Crystal record: Hf2ZrTaNb2C6 (C2)

This crystal was built from HfTaNbC3 (Imm2; itself made from TaC by substitution) by replacing 50% of the Ta by Zr in an ordered pattern.

How was it computed?
The geometry is from r2SCAN (VASP, 520 eV cutoff) under symmetry constraints. Values from PBEsol (VASP) and the machine-learned potential PET-OMAD-S follow a separate relaxation.

Computing times, on virtual CPUs of a shared Intel Xeon server
Method | k-points | One run
r2SCAN (VASP) | 7×7×6 | not given
r2SCAN (GPAW) | 7×7×6 | 4.3 min on 8 CPUs
PBEsol (VASP) | 7×7×6 | not given
TPSS (VASP) | 7×7×6 | not given
PET-OMAD-S | n/a | under 1 s on 1 CPU
One run is the wall time to compute the 12-atom cell from scratch, at fixed geometry with those k-points, plus any analysis of its bands, orbitals and charges, which differs between methods.

The formation energy's elemental references include diamond-cubic C. The density of states is a broadened average over interpolated bands, and can be 20% or more from the value at the Fermi level itself.

Where are the atoms?
Monoclinic, C2 (No. 5), with a = 5.583 Å, b = 9.679 Å, c = 5.586 Å, β = 109.4°
C 4c (0.255, 0.166, 0.255), 4c (0.244, 0.332, 0.744), 4c (0.244, 0.502, 0.253)
Nb 2a (0, 0.667, 0), 2b (0, 0.167, 1/2)
Hf 2b (0, 0.834, 1/2), 2a (0, 0.333, 0)
Zr 2a (0, 0.999, 0)
Ta 2b (0, 0.499, 1/2)

What is known of its stability?
At 0 K, PET-OMAD-S finds no imaginary vibration at the zone centre. Its r2SCAN energy of mixing from HfTaNbC3 and HfZrNbC3 in the Imm2 structure is −5 meV/atom.

What does the calculation predict?
Formation energy (eV/atom): r2SCAN gives −0.952, PBEsol gives −0.850, PET-OMAD-S gives −0.865
Volume per atom (Å³): r2SCAN gives 11.86, PBEsol gives 11.62, PET-OMAD-S gives 11.61
Bulk modulus (GPa): PET-OMAD-S gives 257
Density of states within 0.4 eV of E_F (states/eV per atom): r2SCAN gives 0.27, PBEsol gives 0.28

It has no band gap in r2SCAN.